Cr3Cu (P63/mmc)

This crystal was modelled from Cr3Ru (Cmcm) by replacing Ru by Cu.

How was it computed?
The geometry is from PBEsol (VASP, 500 eV cutoff) under symmetry constraints. Single-point runs followed with r2SCAN (VASP) and MS1 (VASP). Values from the machine-learned potential PET-OMat-S follow a separate relaxation.

Computing times, on virtual CPUs of a shared AMD EPYC server
Method | k-points | One run
PBEsol (VASP) | 8×8×9 | not given
r2SCAN (VASP) | 8×8×9 | not given
MS1 (VASP) | 8×8×9 | not given
PET-OMat-S | n/a | under 1 s on 1 CPU
PBEsol+DMFT (w2dynamics) | 8×8×8 | 7.7 min on 8 CPUs
One run is the wall time to compute the 8-atom cell from scratch, at fixed geometry with those k-points, plus any analysis of its bands, orbitals and charges, which differs between methods. DMFT's k-points and times are for primitive cells, which can have fewer atoms, and one run covers its bands and all the iterations of its loop.

The cell's proportions changed by 25% as it relaxed. The properties listed below are for a state with no moment on Cr. MS1 is a meta-GGA “made simple”, with one fitted parameter. The density of states is a broadened average over interpolated bands, and can be 20% or more from the value at the Fermi level itself.

What does the calculation predict?
Property | Method and value
Formation energy (eV/atom) | PBEsol gives 0.292, PET-OMat-S gives 0.259
Volume per atom (Å³) | PBEsol gives 11.35, PET-OMat-S gives 11.75
Bulk modulus (GPa) | PET-OMat-S gives 178
Density of states at E_F (states/eV per atom) | PBEsol gives 0.98, r2SCAN gives 0.87, MS1 gives 0.82

It has no band gap in PBEsol, and the states at the Fermi level are mainly Cr d. Dynamical mean-field theory (PBEsol+DMFT in w2dynamics; U = 4.5 eV and J = 0.7 eV on Cr d) describes the paramagnet at 600 K. Such results depend on U and J. The paramagnet is a Fermi liquid. It has a mass enhancement of 1.3 and no large unscreened d moment.

What is known of its stability?
At 0 K, PET-OMat-S finds no imaginary vibration in a supercell of 64 atoms. In PBEsol it is unstable against its elements.

Where are the atoms?
The crystal is hexagonal (P63/mmc). Its primitive cell in fractional coordinates:
a, b, c = 5.078, 5.078, 4.066 Å; α, β, γ = 90°, 90°, 120°
Cr 0.8431 0.1569 0.75
Cr 0.1569 0.8431 0.25
Cr 0.3139 0.1569 0.75
Cr 0.6861 0.8431 0.25
Cr 0.1569 0.3139 0.25
Cr 0.8431 0.6861 0.75
Cu 0.3333 0.6667 0.75
Cu 0.6667 0.3333 0.25